Trigonal Al2YScO6 from first principles

Al2YScO6 was derived from La2YLuO6 (P3m1; itself made from La2O3 by substitution) by replacing Lu by Sc, then replacing La by Al.

PBE: plane-wave DFT (VASP), gave the structure
MACE-MPA-0: machine-learned potential, relaxed for itself

Computing times, on virtual CPUs of a shared server
Method | k-points | One run
PBE (VASP) | 10×10×3 | 2.6 min on 1 CPU
MACE-MPA-0 | n/a | under 1 s on 1 CPU
One run is the wall time to compute the 10-atom cell from scratch, at fixed geometry with those k-points, plus any analysis of its bands, orbitals and charges, which differs between methods.

A machine-learned potential finds that this structure, once disturbed, distorts and gains at least 205 meV per atom.

data_Al2YScO6
_symmetry_space_group_name_H-M 'P3m1'
_symmetry_Int_Tables_number 156
_cell_length_a 3.284
_cell_length_b 3.284
_cell_length_c 11.858
_cell_angle_alpha 90
_cell_angle_beta 90
_cell_angle_gamma 120
loop_
_atom_site_label
_atom_site_fract_x
_atom_site_fract_y
_atom_site_fract_z
O1 0.6667 0.3333 0.2022
O2 0.3333 0.6667 0.3542
O3 0 0 0.0023
O4 0.6667 0.3333 0.6669
O5 0.3333 0.6667 0.826
O6 0 0 0.5152
Y1 0.3333 0.6667 0.112
Al1 0.6667 0.3333 0.3659
Al2 0.3333 0.6667 0.6011
Sc1 0.6667 0.3333 0.8542

Y has 6 O at 2.18 to 2.30 Å; Sc has 7 O at 1.93 to 2.58 Å; Al has 7 O at 1.90 to 2.67 Å.

At 0 K, MACE-MPA-0 finds it unstable, with imaginary vibration at the zone centre (down to 164i cm⁻¹).

Property | PBE | MACE-MPA-0
Band gap (eV) | 2.98 | n/a
Formation energy (eV/atom) | −2.903 | −3.029
Volume per atom (Å³) | 11.08 | 10.93
Harmonic-mean electron mass (m_e) | 0.435 | n/a
Harmonic-mean hole mass (m_e) | 1.29 | n/a

In PBE the gap is direct; the valence edge is mainly O p; the conduction edge is mainly O s and Al s.